Relaxed structures: Sc4TiCd5

Biaxial strain was applied to Sc4TiCd5 in the (110) plane. Positive strain is tensile. The atoms and the rest of the lattice relaxed, so that the only stress is the imposed one.

Sc4TiCd5 (P4/mmm), spin-polarized, relaxed in PBEsol:
{"group": "P4/mmm", "cell": {"a": 3.451, "c": 17.225}, "sites": [["Cd", "1d", 0.5, 0.5, 0.5], ["Cd", "2h", 0.5, 0.5, 0.0906], ["Cd", "2h", 0.5, 0.5, 0.2946], ["Sc", "2g", 0, 0, 0.1919], ["Sc", "2g", 0, 0, 0.3976], ["Ti", "1a", 0, 0, 0]]}

Sc4TiCd5 (P4/mmm), -1% biaxial strain in the (110) plane, spin-polarized, relaxed in PBEsol:
{"group": "Cmmm", "cell": {"a": 4.832, "b": 4.91, "c": 17.052}, "sites": [["Cd", "2c", 0, 0.5, 0.5], ["Cd", "4l", 0, 0.5, 0.0908], ["Cd", "4l", 0, 0.5, 0.2948], ["Sc", "4k", 0, 0, 0.1921], ["Sc", "4k", 0, 0, 0.3976], ["Ti", "2a", 0, 0, 0]]}

Sc4TiCd5 (P4/mmm), -1% biaxial strain in the (110) plane, spin-polarized, relaxed in r2SCAN (doubtful):
{"group": "Cmmm", "cell": {"a": 4.929, "b": 5.005, "c": 16.96}, "sites": [["Cd", "2c", 0, 0.5, 0.5], ["Cd", "4l", 0, 0.5, 0.0921], ["Cd", "4l", 0, 0.5, 0.2945], ["Sc", "4k", 0, 0, 0.1914], ["Sc", "4k", 0, 0, 0.3973], ["Ti", "2a", 0, 0, 0]]}

Sc4TiCd5 (P4/mmm), -0.5% biaxial strain in the (110) plane, spin-polarized, relaxed in PBEsol:
{"group": "Cmmm", "cell": {"a": 4.856, "b": 4.895, "c": 17.138}, "sites": [["Cd", "2c", 0, 0.5, 0.5], ["Cd", "4l", 0, 0.5, 0.0907], ["Cd", "4l", 0, 0.5, 0.2947], ["Sc", "4k", 0, 0, 0.192], ["Sc", "4k", 0, 0, 0.3976], ["Ti", "2a", 0, 0, 0]]}

Sc4TiCd5 (P4/mmm), -0.5% biaxial strain in the (110) plane, spin-polarized, relaxed in r2SCAN (doubtful):
{"group": "Cmmm", "cell": {"a": 4.954, "b": 4.992, "c": 17.046}, "sites": [["Cd", "2c", 0, 0.5, 0.5], ["Cd", "4l", 0, 0.5, 0.092], ["Cd", "4l", 0, 0.5, 0.2945], ["Sc", "4k", 0, 0, 0.1913], ["Sc", "4k", 0, 0, 0.3973], ["Ti", "2a", 0, 0, 0]]}

Sc4TiCd5 (P4/mmm), +0.5% biaxial strain in the (110) plane, spin-polarized, relaxed in PBEsol:
{"group": "Cmmm", "cell": {"a": 4.866, "b": 4.905, "c": 17.311}, "sites": [["Cd", "2c", 0, 0.5, 0.5], ["Cd", "4l", 0, 0.5, 0.0905], ["Cd", "4l", 0, 0.5, 0.2945], ["Sc", "4k", 0, 0, 0.1918], ["Sc", "4k", 0, 0, 0.3976], ["Ti", "2a", 0, 0, 0]]}

Sc4TiCd5 (P4/mmm), +0.5% biaxial strain in the (110) plane, spin-polarized, relaxed in r2SCAN (doubtful):
{"group": "Cmmm", "cell": {"a": 4.966, "b": 5.004, "c": 17.217}, "sites": [["Cd", "2c", 0, 0.5, 0.5], ["Cd", "4l", 0, 0.5, 0.0918], ["Cd", "4l", 0, 0.5, 0.2944], ["Sc", "4k", 0, 0, 0.1912], ["Sc", "4k", 0, 0, 0.3973], ["Ti", "2a", 0, 0, 0]]}

Sc4TiCd5 (P4/mmm), +1% biaxial strain in the (110) plane, spin-polarized, relaxed in PBEsol:
{"group": "Cmmm", "cell": {"a": 4.851, "b": 4.93, "c": 17.397}, "sites": [["Cd", "2c", 0, 0.5, 0.5], ["Cd", "4l", 0, 0.5, 0.0904], ["Cd", "4l", 0, 0.5, 0.2944], ["Sc", "4k", 0, 0, 0.1917], ["Sc", "4k", 0, 0, 0.3975], ["Ti", "2a", 0, 0, 0]]}

Sc4TiCd5 (P4/mmm), +1% biaxial strain in the (110) plane, spin-polarized, relaxed in r2SCAN (doubtful):
{"group": "Cmmm", "cell": {"a": 4.953, "b": 5.029, "c": 17.303}, "sites": [["Cd", "2c", 0, 0.5, 0.5], ["Cd", "4l", 0, 0.5, 0.0918], ["Cd", "4l", 0, 0.5, 0.2944], ["Sc", "4k", 0, 0, 0.1911], ["Sc", "4k", 0, 0, 0.3973], ["Ti", "2a", 0, 0, 0]]}

Sc4TiCd5 (P4/mmm), +1% biaxial strain in the (110) plane, other dimensions held, spin-polarized, relaxed in PBEsol:
{"group": "Cmmm", "cell": {"a": 4.881, "b": 4.93, "c": 17.397}, "sites": [["Cd", "2c", 0, 0.5, 0.5], ["Cd", "4l", 0, 0.5, 0.0903], ["Cd", "4l", 0, 0.5, 0.2944], ["Sc", "4k", 0, 0, 0.1916], ["Sc", "4k", 0, 0, 0.3975], ["Ti", "2a", 0, 0, 0]]}

Sc4TiCd5 (P4/mmm), +1% biaxial strain in the (110) plane, other dimensions held, spin-polarized, relaxed in r2SCAN (doubtful):
{"group": "Cmmm", "cell": {"a": 4.979, "b": 5.029, "c": 17.303}, "sites": [["Cd", "2c", 0, 0.5, 0.5], ["Cd", "4l", 0, 0.5, 0.0917], ["Cd", "4l", 0, 0.5, 0.2943], ["Sc", "4k", 0, 0, 0.191], ["Sc", "4k", 0, 0, 0.3973], ["Ti", "2a", 0, 0, 0]]}
